Crystal record: Sn4GeSi3 (Pm)

The starting structure is that of Si (Fd-3m), with 1/2 of the Si replaced by Sn and 1/8 of the Si replaced by Ge in one ordered arrangement.

We optimised the atoms and lattice with plane-wave PBE in VASP, keeping the symmetry. For comparison we relaxed it with the machine-learned potential SevenNet-l3i5.

Computing times, on virtual CPUs of a shared server
Method | k-points | One run
PBE (VASP) | 5×8×5 | 3.2 min on 2 CPUs
revTPSS (VASP) | 5×8×5 | 3.7 min on 2 CPUs
SevenNet-l3i5 | n/a | under 1 s on 1 CPU
One run is the wall time to compute the 8-atom cell from scratch, at fixed geometry with those k-points, plus any analysis of its bands, orbitals and charges, which differs between methods.

The density of states is a broadened average over interpolated bands, and can be 20% or more from the value at the Fermi level itself.

data_Sn4GeSi3
_symmetry_space_group_name_H-M 'Pm'
_symmetry_Int_Tables_number 6
_cell_length_a 7.46
_cell_length_b 4.288
_cell_length_c 7.52
_cell_angle_alpha 90
_cell_angle_beta 109.45
_cell_angle_gamma 90
loop_
_atom_site_label
_atom_site_fract_x
_atom_site_fract_y
_atom_site_fract_z
Si1 0.2293 0 0.7435
Si2 0.8826 0 0.6432
Si3 0.763 0.5 0.7381
Ge1 0.2505 0.5 0.252
Sn1 0.3746 0.5 0.6289
Sn2 0.3618 0 0.1139
Sn3 0.8805 0.5 0.108
Sn4 0.7577 0 0.2724

Property | PBE | SevenNet-l3i5
Formation energy (eV/atom) | 0.148 | 0.118
Bulk modulus (GPa) | n/a | 59
Density of states within 0.4 eV of E_F (states/eV per atom) | 0.12 | n/a

At 0 K, SevenNet-l3i5 finds no imaginary vibration in a supercell of 16 atoms. In PBE it is unstable against its elements.